Li4NaF5 (R-3m)

Li4NaF5 was modelled from Li4AgF5 (R-3m; itself made from LiF by substitution) by replacing Ag by Na.

PBE: plane-wave DFT (VASP), gave the structure
PET-MAD-S 1.6: machine-learned potential, relaxed for itself

Computing times, on virtual CPUs of a shared server
Method | k-points | One run
PBE (VASP) | 11×11×11 | 3.7 min on 2 CPUs
PET-MAD-S 1.6 | n/a | under 1 s on 1 CPU
One run is the wall time to compute the 10-atom cell from scratch, at fixed geometry with those k-points, plus any analysis of its bands, orbitals and charges, which differs between methods.

The crystal is trigonal (R-3m). Its primitive cell in extended XYZ format, in Å:
10
Lattice="2.9583 0 0 1.4792 -2.562 0 0 -1.708 -12.1821" pbc="T T T"
Li 1.479 -2.562 -7.249
Li 2.958 -3.416 -9.566
Li 1.479 -0.854 -2.617
Li 2.958 -1.708 -4.933
F 2.958 -1.708 -8.408
F 1.479 -2.562 -10.722
F 2.958 -1.708 -1.46
F 1.479 -2.562 -3.774
F 1.479 -0.854 -6.091
Na 0 0 0

Na has 6 F at 2.25 Å; Li has 6 F at 2.06 Å.

Band gap (eV): PBE gives 7.47
Formation energy (eV/atom): PBE gives −2.888, PET-MAD-S 1.6 gives −3.120
Volume per atom (Å³): PBE gives 9.23, PET-MAD-S 1.6 gives 8.84
Bulk modulus (GPa): PET-MAD-S 1.6 gives 66
Harmonic-mean electron mass (m_e): PBE gives 0.962

In PBE the gap is direct; the valence edge is mainly F p; the conduction edge is mainly Na s and F s.

At 0 K, PET-MAD-S 1.6 finds no imaginary vibration in a supercell of 40 atoms.